Relaxed structures: ScGeSbTe4

One point defect at a time was put into a sheet of ScGeSbTe4: Te-on-Sc antisite; Te-on-Sb antisite. The perfect cell has 28 atoms. Its lattice was held, and the atoms relaxed.

A sheet of ScGeSbTe4, relaxed in PBEsol (VASP):
28
Lattice="8.2801 0 0 -4.1401 7.1708 0 0 0 23.5236" pbc="T T F"
Te 0 2.39 6.508
Te 4.14 2.39 6.508
Te -2.07 5.976 6.508
Te 2.07 5.976 6.508
Sc 0 0 7.993
Sc 4.14 0 7.993
Sc -2.07 3.585 7.993
Sc 2.07 3.585 7.993
Sb 2.07 1.195 9.935
Sb 6.21 1.195 9.935
Sb 0 4.781 9.935
Sb 4.14 4.781 9.935
Te 0 2.39 11.834
Te 4.14 2.39 11.834
Te -2.07 5.976 11.834
Te 2.07 5.976 11.834
Te 0 0 13.695
Te 4.14 0 13.695
Te -2.07 3.585 13.695
Te 2.07 3.585 13.695
Ge 2.07 1.195 15.597
Ge 6.21 1.195 15.597
Ge 0 4.781 15.597
Ge 4.14 4.781 15.597
Te 0 2.39 17.027
Te 4.14 2.39 17.027
Te -2.07 5.976 17.027
Te 2.07 5.976 17.027

A neutral Te-on-Sc antisite in a sheet of ScGeSbTe4, 28-atom cell, relaxed in PBEsol (VASP):
28
Lattice="8.2801 0 0 -4.1401 7.1708 0 0 0 23.5236" pbc="T T F"
Te 0 2.88 6.496
Te -1.646 5.731 6.496
Te 1.646 5.731 6.496
Te 4.14 2.39 6.553
Te 0 0 7.122
Sc 4.14 0.153 8.279
Sc 2.202 3.509 8.279
Sc 6.078 3.509 8.279
Sb 1.688 0.975 9.759
Sb 6.592 0.975 9.759
Sb 4.14 5.221 9.759
Sb 0 4.781 10.083
Te 4.14 2.39 10.719
Te 0 2.458 12.044
Te -2.012 5.942 12.044
Te 2.012 5.942 12.044
Te 4.14 0.121 13.737
Te 2.175 3.525 13.737
Te 6.106 3.525 13.737
Te 0 0 13.848
Ge 0 4.781 15.492
Ge 2.022 1.167 15.728
Ge 6.258 1.167 15.728
Ge 4.14 4.836 15.728
Te 0 2.431 17.113
Te 4.14 2.39 17.068
Te -2.034 5.955 17.113
Te 2.034 5.955 17.113

A neutral Te-on-Sb antisite in a sheet of ScGeSbTe4, 28-atom cell, relaxed in PBEsol (VASP):
28
Lattice="8.2801 0 0 -4.1401 7.1708 0 0 0 23.5236" pbc="T T F"
Te 2.07 5.976 6.43
Te 0.154 2.301 6.546
Te 3.986 2.301 6.546
Te -2.07 6.153 6.546
Sc -2.07 3.585 7.626
Sc 2.07 3.704 8.123
Sc 0.103 7.111 8.123
Sc 4.037 7.111 8.123
Te 2.07 1.195 9.904
Sb 6.21 1.69 9.902
Sb -0.428 4.533 9.902
Sb 4.568 4.533 9.902
Te 2.07 5.976 10.42
Te 0.009 2.385 12.093
Te 4.131 2.385 12.093
Te -2.07 5.986 12.093
Te 2.07 3.814 13.706
Te 0.198 7.057 13.706
Te 3.942 7.057 13.706
Te -2.07 3.585 13.89
Ge 2.07 1.195 15.369
Ge 6.21 1.179 15.752
Ge 0.014 4.788 15.752
Ge 4.126 4.788 15.752
Te 0.07 2.35 17.055
Te 4.07 2.35 17.055
Te -2.07 6.057 17.055
Te 2.07 5.976 17.181
